Relaxed structures: Ga4TeSe2S

In Ga4TeSe2S, a fraction x of the Ga atoms was replaced by Al. Every composition used one cell of 8 atoms with 4 of these sites, and the atoms and the lattice relaxed.

Ga4TeSe2S (Pm), relaxed in LDA (CP2K):
{"group": "Pm", "cell": {"a": 6.488, "b": 3.768, "c": 8.355, "beta": 105.04}, "sites": [["Ga", "1a", 0.006, 0, 0.0181], ["Ga", "1a", 0.0935, 0, 0.3158], ["Ga", "1b", 0.5084, 0.5, 0.0183], ["Ga", "1b", 0.6159, 0.5, 0.3174], ["S", "1a", 0.8135, 0, 0.4401], ["Se", "1a", 0.625, 0, 0.874], ["Se", "1b", 0.1258, 0.5, 0.8762], ["Te", "1b", 0.3272, 0.5, 0.4863]]}

AlGa3TeSe2S (Pm), relaxed in rVV10 (our DFT code):
{"group": "Pm", "cell": {"a": 6.681, "b": 3.888, "c": 8.501, "beta": 104.81}, "sites": [["Al", "1a", 0.0909, 0, 0.3291], ["Ga", "1a", 0.0122, 0, 0.0239], ["Ga", "1b", 0.5062, 0.5, 0.0086], ["Ga", "1b", 0.6116, 0.5, 0.3114], ["S", "1a", 0.8097, 0, 0.4386], ["Se", "1a", 0.6311, 0, 0.8716], ["Se", "1b", 0.1255, 0.5, 0.8743], ["Te", "1b", 0.3282, 0.5, 0.4886]]}

AlGa3TeSe2S (Pm), relaxed in HSE06+D3(BJ) (our DFT code):
{"group": "Pm", "cell": {"a": 6.488, "b": 3.768, "c": 8.3, "beta": 104.9}, "sites": [["Al", "1a", 0.0917, 0, 0.3268], ["Ga", "1a", 0.0095, 0, 0.0192], ["Ga", "1b", 0.5062, 0.5, 0.0105], ["Ga", "1b", 0.6137, 0.5, 0.3145], ["S", "1a", 0.811, 0, 0.4426], ["Se", "1a", 0.6282, 0, 0.8704], ["Se", "1b", 0.1246, 0.5, 0.8716], ["Te", "1b", 0.3305, 0.5, 0.4906]]}

Al2Ga2TeSe2S (Pm), relaxed in rVV10 (our DFT code):
{"group": "Pm", "cell": {"a": 6.676, "b": 3.858, "c": 8.566, "beta": 105.69}, "sites": [["Al", "1a", 0.9928, 0, 0.9981], ["Al", "1b", 0.6259, 0.5, 0.3381], ["Ga", "1a", 0.0972, 0, 0.3032], ["Ga", "1b", 0.5146, 0.5, 0.0314], ["S", "1a", 0.8183, 0, 0.4394], ["Se", "1a", 0.6169, 0, 0.8738], ["Se", "1b", 0.1247, 0.5, 0.8753], ["Te", "1b", 0.3249, 0.5, 0.4868]]}

Al2Ga2TeSe2S (Pm), relaxed in HSE06+D3(BJ) (our DFT code):
{"group": "Pm", "cell": {"a": 6.48, "b": 3.755, "c": 8.354, "beta": 105.57}, "sites": [["Al", "1a", 0.9946, 0, 0.0005], ["Al", "1b", 0.6261, 0.5, 0.3352], ["Ga", "1a", 0.0955, 0, 0.3077], ["Ga", "1b", 0.513, 0.5, 0.0261], ["S", "1a", 0.8197, 0, 0.4449], ["Se", "1a", 0.6162, 0, 0.8704], ["Se", "1b", 0.1246, 0.5, 0.8731], ["Te", "1b", 0.3258, 0.5, 0.4881]]}

Al2Ga2TeSe2S (Pm), relaxed in LDA (CP2K):
{"group": "Pm", "cell": {"a": 6.471, "b": 3.754, "c": 8.458, "beta": 105.4}, "sites": [["Al", "1a", 0.9959, 0, 0.0039], ["Al", "1b", 0.6237, 0.5, 0.3317], ["Ga", "1a", 0.0956, 0, 0.3055], ["Ga", "1b", 0.5138, 0.5, 0.0288], ["S", "1a", 0.8185, 0, 0.4399], ["Se", "1a", 0.6169, 0, 0.8741], ["Se", "1b", 0.1261, 0.5, 0.8767], ["Te", "1b", 0.3249, 0.5, 0.4857]]}

Al3GaTeSe2S (Pm), relaxed in rVV10 (our DFT code):
{"group": "Pm", "cell": {"a": 6.651, "b": 3.851, "c": 8.604, "beta": 105.17}, "sites": [["Al", "1a", 0.9979, 0, 0.0072], ["Al", "1b", 0.5099, 0.5, 0.0191], ["Al", "1b", 0.625, 0.5, 0.3302], ["Ga", "1a", 0.0946, 0, 0.3098], ["S", "1a", 0.8151, 0, 0.4418], ["Se", "1a", 0.621, 0, 0.8739], ["Se", "1b", 0.1265, 0.5, 0.8783], ["Te", "1b", 0.3254, 0.5, 0.4858]]}

Al3GaTeSe2S (Pm), relaxed in HSE06+D3(BJ) (our DFT code):
{"group": "Pm", "cell": {"a": 6.467, "b": 3.749, "c": 8.385, "beta": 105.04}, "sites": [["Al", "1a", 0.9978, 0, 0.0073], ["Al", "1b", 0.5102, 0.5, 0.0156], ["Al", "1b", 0.6265, 0.5, 0.3308], ["Ga", "1a", 0.0923, 0, 0.3125], ["S", "1a", 0.817, 0, 0.4484], ["Se", "1a", 0.6204, 0, 0.8688], ["Se", "1b", 0.126, 0.5, 0.8758], ["Te", "1b", 0.3251, 0.5, 0.4868]]}
